Monoclinic Ni2TeSe3 from first principles

Ni2TeSe3 was derived from Ni2TeSe3 (R-3m) by rearranging the Se and Te atoms into a pattern of space group C2/m.

Method
r2SCAN+D3(BJ): meta-GGA DFT (VASP), gave the structure
rev-vdW-DF2: plane-wave DFT (VASP), relaxed for itself

Computing times, on virtual CPUs of a shared Intel Xeon server
Method | k-points | One run
r2SCAN+D3(BJ) (VASP) | 6×6×6 | not given
r2SCAN+D3(BJ) (GPAW) | 6×6×6 | 12 min on 8 CPUs
rev-vdW-DF2 (VASP) | 6×6×6 | not given
MGGAC (VASP) | 6×6×6 | not given
PBEsol+DMFT (w2dynamics) | 6×6×6 | not given
One run is the wall time to compute the 12-atom cell from scratch, at fixed geometry with those k-points, plus any analysis of its bands, orbitals and charges, which differs between methods. DMFT's k-points and times are for primitive cells, which can have fewer atoms, and one run covers its bands and all the iterations of its loop.

The cell's proportions changed by 51% as it relaxed. The properties listed below are for a state with no moment on Ni. The density of states is a broadened average over interpolated bands, and can be 20% or more from the value at the Fermi level itself.

Structure
data_Ni2TeSe3
_symmetry_space_group_name_H-M 'C2/m'
_symmetry_Int_Tables_number 12
_cell_length_a 10.027
_cell_length_b 7.226
_cell_length_c 8.009
_cell_angle_alpha 90
_cell_angle_beta 128.4
_cell_angle_gamma 90
loop_
_atom_site_label
_atom_site_fract_x
_atom_site_fract_y
_atom_site_fract_z
Ni1 0.2508 0 0.0078
Ni2 0 0.261 0.5
Se1 0.4491 0.2496 0.1671
Se2 0.2898 0 0.3387
Te1 0.2162 0 0.6635

Properties
Method | Formation energy (eV/atom) | Volume per atom (Å³) | Density of states within 0.4 eV of E_F (states/eV per atom)
r2SCAN+D3(BJ) | −0.318 | 18.95 | 0.47
rev-vdW-DF2 | −0.291 | 19.07 | 0.53

It has no band gap in r2SCAN+D3(BJ), and the states at the Fermi level are mainly Ni d and Se p. Dynamical mean-field theory (PBEsol+DMFT in w2dynamics; U = 8.5 eV and J = 0.93 eV on Ni d; a static U of 3 eV on Se p and 2 eV on Te p) describes the paramagnet at 600 K. Such results depend on U and J, and some true Mott insulators stay metals. The paramagnet is a Fermi liquid. It has a mass enhancement of 1.2 and no large unscreened d moment.